Crystal record: Cs3BiAs6Se12 (P-3)

This crystal was built from K3BiAs6Se12 (P-3) by replacing K by Cs.

Structure relaxed by HSE06 in the program VASP. Also run on that structure: r2SCAN+rVV10 (VASP). Relaxed separately: r2SCAN (VASP) and the machine-learned potential PET-OMat-S.

Computing times, on virtual CPUs of a shared Intel Xeon server
Method | k-points | One run
HSE06 (VASP) | 2×2×2 | 6.7 min on 16 CPUs
r2SCAN (VASP) | 3×3×3 | 3.9 min on 6 CPUs
r2SCAN+rVV10 (VASP) | 3×3×3 | 15 min on 2 CPUs
MS1 (VASP) | 3×3×3 | 11 min on 2 CPUs
r2SCANh (VASP) | 2×2×2 | 5.3 min on 16 CPUs
PET-OMat-S | n/a | under 1 s on 1 CPU
One run is the wall time to compute the 22-atom cell from scratch, at fixed geometry with those k-points, plus any analysis of its bands, orbitals and charges, which differs between methods. Semilocal runs correct the energies, forces and stresses of HSE06 (VASP) for a coarse k-mesh, and a single run's time leaves them out.

Spin-orbit coupling is left out of the properties listed below, though the crystal holds Bi. The HSE06 k-mesh is coarse, which can put its gap about 0.05 eV off.

Trigonal, P-3 (No. 147), with a = 10.067 Å, c = 8.759 Å
Cs 1a (0, 0, 0), 2d (1/3, 2/3, 0.151)
As 6g (0.4540, 0.2890, 0.393)
Se 6g (0.2201, 0.2564, 0.304), 6g (0.4814, 0.0996, 0.246)
Bi 1b (0, 0, 1/2)

Bi has 6 Se at 2.96 Å; As has 3 Se at 2.34 to 2.43 Å.

Property | Method and value
Band gap (eV) | HSE06 gives 2.25, r2SCAN gives 1.85, r2SCAN+rVV10 gives 1.82
Formation energy (eV/atom) | HSE06 gives −0.517, r2SCAN gives −0.542, PET-OMat-S gives −0.463
Volume per atom (Å³) | HSE06 gives 34.94, r2SCAN gives 33.90, PET-OMat-S gives 35.20
Bulk modulus (GPa) | PET-OMat-S gives 9
Harmonic-mean electron mass (m_e) | HSE06 gives 0.376, r2SCAN gives 0.389, r2SCAN+rVV10 gives 0.392
Harmonic-mean hole mass (m_e) | HSE06 gives 2.12, r2SCAN gives 1.70, r2SCAN+rVV10 gives 1.90

In HSE06 the valence edge is mainly Se p. PBEsol in the program VASP disagrees on the volume per atom, giving 31.32 Å³.

At 0 K, PET-OMat-S finds no imaginary vibration in a supercell of 44 atoms.